Relaxed structures: Sn

Biaxial strain was applied to pure Sn in the (111) plane. Positive strain is tensile. The atoms and the rest of the lattice relaxed, so that the only stress is the imposed one.

Sn (Fd-3m), -1% biaxial strain in the (111) plane, relaxed in LDA (VASP):
{"group": "R-3m", "cell": {"a": 4.534, "c": 11.301}, "sites": [["Sn", "6c", 0, 0, 0.1239]]}

Sn (Fd-3m), -0.5% biaxial strain in the (111) plane, relaxed in LDA (VASP):
{"group": "R-3m", "cell": {"a": 4.557, "c": 11.261}, "sites": [["Sn", "6c", 0, 0, 0.1244]]}

Sn (Fd-3m), +0.5% biaxial strain in the (111) plane, relaxed in LDA (VASP):
{"group": "R-3m", "cell": {"a": 4.603, "c": 11.176}, "sites": [["Sn", "6c", 0, 0, 0.1256]]}

Sn (Fd-3m), +1% biaxial strain in the (111) plane, relaxed in LDA (VASP):
{"group": "R-3m", "cell": {"a": 4.625, "c": 11.139}, "sites": [["Sn", "6c", 0, 0, 0.1261]]}

Sn (Fd-3m), +1% biaxial strain in the (111) plane, other dimensions held, relaxed in LDA (VASP):
{"group": "R-3m", "cell": {"a": 4.625, "c": 11.218}, "sites": [["Sn", "6c", 0, 0, 0.1256]]}
